Crystal record: Pb7S3Se3Te (R3m)

The starting structure is that of PbSe (Fm-3m), with 1/7 of the Se replaced by Te and 3/7 of the Se replaced by S in one ordered arrangement.

Structure relaxed by r2SCAN in the program VASP. Also run on that structure: the hybrid HSE06 (VASP). Relaxed separately: PBEsol (VASP) and the machine-learned potential SevenNet-0.

Computing times, on virtual CPUs of a shared Intel Xeon server
Method | k-points | One run
r2SCAN (VASP) | 7×7×7 | 3.3 min on 12 CPUs
PBEsol (VASP) | 7×7×7 | 2.7 min on 8 CPUs
MS-PBEl (VASP) | 7×7×7 | 5.5 min on 6 CPUs
HSE06 (VASP) | 4×4×4 | 56 min on 16 CPUs
SevenNet-0 | n/a | under 1 s on 1 CPU
One run is the wall time to compute the 14-atom cell from scratch, at fixed geometry with those k-points, plus any analysis of its bands, orbitals and charges, which differs between methods.

Spin-orbit coupling is left out of the properties listed below, though the crystal holds Pb and Te. The formation energy's elemental references include the S8 molecule.

Band gap (eV): r2SCAN gives 0.66, HSE06 gives 0.82, PBEsol gives 0.25
Formation energy (eV/atom): r2SCAN gives −0.645, PBEsol gives −0.513, SevenNet-0 gives −0.536
Volume per atom (Å³): r2SCAN gives 28.94, PBEsol gives 27.86, SevenNet-0 gives 29.48
Bulk modulus (GPa): SevenNet-0 gives 44
Harmonic-mean hole mass (m_e): r2SCAN gives 0.16

In r2SCAN the conduction edge is mainly Pb p.

At 0 K, SevenNet-0 finds no imaginary vibration in a supercell of 56 atoms.

The crystal is trigonal (R3m). Its primitive cell in POSCAR format:
Pb7S3Se3Te
1.0
4.3431 0 0
2.1715 3.7612 0
0 -2.5075 24.8033
S Se Te Pb
3 3 1 7
Direct
0.9265 0.1471 0.2206
0.4999 0.0002 0.5003
0.7883 0.4234 0.6351
0.6396 0.7207 0.0811
0.2132 0.5736 0.3604
0.0751 0.8497 0.7746
0.3574 0.2852 0.9279
0.9969 0.0062 0.0093
0.2821 0.4358 0.1537
0.5707 0.8586 0.288
0.8557 0.2887 0.433
0.1441 0.7117 0.5676
0.4327 0.1347 0.702
0.7178 0.5643 0.8465